Relaxed structures: In3GaO6

In In3GaO6, a fraction x of the In atoms was replaced by Bi. Every composition used one cell of 10 atoms with 3 of these sites, and the atoms and the lattice relaxed.

InBi2GaO6 (R3), relaxed in PBE (VASP):
{"group": "R3", "cell": {"a": 5.762, "c": 14.445}, "sites": [["Bi", "3a", 0, 0, 0.3629], ["Bi", "3a", 0, 0, 0.8624], ["Ga", "3a", 0, 0, 0.6449], ["In", "3a", 0, 0, 0.1423], ["O", "9b", 0.0109, 0.4254, 0.9171], ["O", "9b", 0.0392, 0.6077, 0.4121]]}
